Relaxed structures: LiNbO2

Biaxial strain was applied to LiNbO2 in the (0001) plane. Positive strain is tensile. The atoms and the rest of the lattice relaxed, so that the only stress is the imposed one.

LiNbO2 (P63/mmc), -1.5% biaxial strain in the (0001) plane, relaxed in PBEsol (VASP):
{"group": "P6_3/mmc", "cell": {"a": 2.848, "c": 10.447}, "sites": [["Li", "2a", 0, 0, 0], ["Nb", "2d", "1/3", "2/3", 0.75], ["O", "4f", "1/3", "2/3", 0.1228]]}

LiNbO2 (P63/mmc), -1.5% biaxial strain in the (0001) plane, relaxed in LDA (Quantum ESPRESSO):
{"group": "P6_3/mmc", "cell": {"a": 2.828, "c": 10.291}, "sites": [["Li", "2a", 0, 0, 0], ["Nb", "2d", "1/3", "2/3", 0.75], ["O", "4f", "1/3", "2/3", 0.1216]]}

LiNbO2 (P63/mmc), -0.75% biaxial strain in the (0001) plane, relaxed in PBEsol (VASP):
{"group": "P6_3/mmc", "cell": {"a": 2.87, "c": 10.417}, "sites": [["Li", "2a", 0, 0, 0], ["Nb", "2d", "1/3", "2/3", 0.75], ["O", "4f", "1/3", "2/3", 0.1231]]}

LiNbO2 (P63/mmc), -0.75% biaxial strain in the (0001) plane, relaxed in LDA (Quantum ESPRESSO):
{"group": "P6_3/mmc", "cell": {"a": 2.85, "c": 10.262}, "sites": [["Li", "2a", 0, 0, 0], ["Nb", "2d", "1/3", "2/3", 0.75], ["O", "4f", "1/3", "2/3", 0.1219]]}

LiNbO2 (P63/mmc), +0.75% biaxial strain in the (0001) plane, relaxed in PBEsol (VASP):
{"group": "P6_3/mmc", "cell": {"a": 2.913, "c": 10.362}, "sites": [["Li", "2a", 0, 0, 0], ["Nb", "2d", "1/3", "2/3", 0.75], ["O", "4f", "1/3", "2/3", 0.1236]]}

LiNbO2 (P63/mmc), +0.75% biaxial strain in the (0001) plane, relaxed in LDA (Quantum ESPRESSO):
{"group": "P6_3/mmc", "cell": {"a": 2.893, "c": 10.204}, "sites": [["Li", "2a", 0, 0, 0], ["Nb", "2d", "1/3", "2/3", 0.75], ["O", "4f", "1/3", "2/3", 0.1225]]}

LiNbO2 (P63/mmc), +1.5% biaxial strain in the (0001) plane, relaxed in PBEsol (VASP):
{"group": "P6_3/mmc", "cell": {"a": 2.935, "c": 10.336}, "sites": [["Li", "2a", 0, 0, 0], ["Nb", "2d", "1/3", "2/3", 0.75], ["O", "4f", "1/3", "2/3", 0.1239]]}

LiNbO2 (P63/mmc), +1.5% biaxial strain in the (0001) plane, relaxed in LDA (Quantum ESPRESSO):
{"group": "P6_3/mmc", "cell": {"a": 2.914, "c": 10.178}, "sites": [["Li", "2a", 0, 0, 0], ["Nb", "2d", "1/3", "2/3", 0.75], ["O", "4f", "1/3", "2/3", 0.1228]]}

LiNbO2 (P63/mmc), +1.5% biaxial strain in the (0001) plane, other dimensions held, relaxed in PBEsol (VASP):
{"group": "P6_3/mmc", "cell": {"a": 2.935, "c": 10.389}, "sites": [["Li", "2a", 0, 0, 0], ["Nb", "2d", "1/3", "2/3", 0.75], ["O", "4f", "1/3", "2/3", 0.1244]]}

LiNbO2 (P63/mmc), +1.5% biaxial strain in the (0001) plane, other dimensions held, relaxed in LDA (Quantum ESPRESSO):
{"group": "P6_3/mmc", "cell": {"a": 2.914, "c": 10.232}, "sites": [["Li", "2a", 0, 0, 0], ["Nb", "2d", "1/3", "2/3", 0.75], ["O", "4f", "1/3", "2/3", 0.1232]]}
